Tetragonal LiPt4PdSb from first principles

This crystal was built from MgPt4PdSb (P4/mmm) by replacing Mg by Li.

Method
r2SCAN: meta-GGA DFT (VASP), gave the structure
HSE06: hybrid DFT (VASP), at the r2SCAN geometry
PBEsol: plane-wave DFT (Quantum ESPRESSO), relaxed for itself
PET-MAD-S 1.6: machine-learned potential, relaxed for itself

Computing times, on virtual CPUs of a shared Intel Xeon server
Method | k-points | One run
r2SCAN (VASP) | 9×9×5 | not given
PBEsol (Quantum ESPRESSO) | 9×9×5 | 88 s on 4 CPUs
SCAN (VASP) | 9×9×5 | not given
TM (VASP) | 9×9×5 | not given
HSE06 (VASP) | 8×8×4 | not given
HSE12s (VASP) | 8×8×4 | not given
PET-MAD-S 1.6 | n/a | under 1 s on 1 CPU
PBEsol+DMFT (w2dynamics) | 10×10×6 | not given
One run is the wall time to compute the 7-atom cell from scratch, at fixed geometry with those k-points, plus any analysis of its bands, orbitals and charges, which differs between methods. HSE06 (VASP) takes its exact exchange from every second k-point along each axis. DMFT's k-points and times are for primitive cells, which can have fewer atoms, and one run covers its bands and all the iterations of its loop.

HSE06 tends to make a metal's bands too wide and its moments too large, so a GGA is often nearer to measurement. The density of states is a broadened average over interpolated bands, and can be 20% or more from the value at the Fermi level itself.

Structure
The crystal is tetragonal (P4/mmm). Its primitive cell in JSON:
{"lattice_angstrom": [[-3.8968, 0.0, 0.0], [0.0, -3.8968, 0.0], [0.0, 0.0, 7.5877]], "species": ["Li", "Pd", "Sb", "Pt", "Pt", "Pt", "Pt"], "fractional": [[0.0, 0.0, 0.0], [0.5, 0.5, 0.0], [0.5, 0.5, 0.5], [0.0, 0.5, 0.2558], [0.0, 0.5, 0.7442], [0.5, 0.0, 0.2558], [0.5, 0.0, 0.7442]]}

Properties
Formation energy (eV/atom): r2SCAN gives −0.384, PBEsol gives −0.304, PET-MAD-S 1.6 gives −0.363
Volume per atom (Å³): r2SCAN gives 16.46, PBEsol gives 16.14, PET-MAD-S 1.6 gives 16.47
Bulk modulus (GPa): PET-MAD-S 1.6 gives 155
Density of states at E_F (states/eV per atom): r2SCAN gives 0.56, HSE06 gives 0.37, PBEsol gives 0.62

It has no band gap in r2SCAN, and the states at the Fermi level are mainly Pt d and Pd d. It has none in HSE06 or HSE12s either. Dynamical mean-field theory (PBEsol+DMFT in w2dynamics; U = 5.1 eV and J = 0.7 eV on Pd d; a static U of 2 eV on Sb p) describes the paramagnet at 600 K. Such results depend on U and J, and some true Mott insulators stay metals. The paramagnet is a Fermi liquid. It has a mass enhancement of 1.0 and no large unscreened d moment.

Stability
At 0 K, PET-MAD-S 1.6 finds no imaginary vibration in a supercell of 28 atoms.